Relaxed structures: CoNi3Cu2Sn2

Biaxial strain was applied to CoNi3Cu2Sn2 in the (010) plane. Positive strain is tensile. Indices refer to the conventional cell of the ordered crystal (Pm). The atoms and the rest of the lattice relaxed, so that the only stress is the imposed one.

CoNi3Cu2Sn2 (Pm), +0.8% biaxial strain in the (010) plane, spin-polarized, relaxed in PBEsol (VASP):
{"group": "Pm", "cell": {"a": 4.644, "b": 4.193, "c": 5.29, "beta": 90.39}, "sites": [["Co", "1b", 0.1648, 0.5, 0.2522], ["Cu", "1a", 0.8518, 0, 0.2462], ["Cu", "1b", 0.1513, 0.5, 0.7485], ["Ni", "1a", 0.3104, 0, 0.504], ["Ni", "1a", 0.8327, 0, 0.75], ["Ni", "1b", 0.6894, 0.5, 0.0008], ["Sn", "1a", 0.3419, 0, 0.0015], ["Sn", "1b", 0.6575, 0.5, 0.4966]]}

CoNi3Cu2Sn2 (Pm), +1.6% biaxial strain in the (010) plane, spin-polarized, relaxed in PBEsol (VASP):
{"group": "Pm", "cell": {"a": 4.681, "b": 4.164, "c": 5.332, "beta": 90.39}, "sites": [["Co", "1b", 0.1652, 0.5, 0.253], ["Cu", "1a", 0.854, 0, 0.2449], ["Cu", "1b", 0.1493, 0.5, 0.7477], ["Ni", "1a", 0.3084, 0, 0.5046], ["Ni", "1a", 0.8324, 0, 0.7503], ["Ni", "1b", 0.6911, 0.5, 0.0016], ["Sn", "1a", 0.3432, 0, 0.0014], ["Sn", "1b", 0.6565, 0.5, 0.4964]]}

CoNi3Cu2Sn2 (Pm), +2.4% biaxial strain in the (010) plane, spin-polarized, relaxed in PBEsol (VASP):
{"group": "Pm", "cell": {"a": 4.718, "b": 4.135, "c": 5.374, "beta": 90.39}, "sites": [["Co", "1b", 0.1658, 0.5, 0.2537], ["Cu", "1a", 0.8562, 0, 0.2437], ["Cu", "1b", 0.1471, 0.5, 0.7469], ["Ni", "1a", 0.3062, 0, 0.5052], ["Ni", "1a", 0.8318, 0, 0.7506], ["Ni", "1b", 0.693, 0.5, 0.0026], ["Sn", "1a", 0.3445, 0, 0.0012], ["Sn", "1b", 0.6554, 0.5, 0.4961]]}

CoNi3Cu2Sn2 (Pm), +2.4% biaxial strain in the (010) plane, other dimensions held, spin-polarized, relaxed in PBEsol (VASP):
{"group": "Pm", "cell": {"a": 4.718, "b": 4.222, "c": 5.374, "beta": 90.39}, "sites": [["Co", "1b", 0.1656, 0.5, 0.2529], ["Cu", "1a", 0.8551, 0, 0.245], ["Cu", "1b", 0.1483, 0.5, 0.748], ["Ni", "1a", 0.3081, 0, 0.5041], ["Ni", "1a", 0.8317, 0, 0.7501], ["Ni", "1b", 0.6914, 0.5, 0.0024], ["Sn", "1a", 0.3434, 0, 0.0009], ["Sn", "1b", 0.6565, 0.5, 0.4967]]}
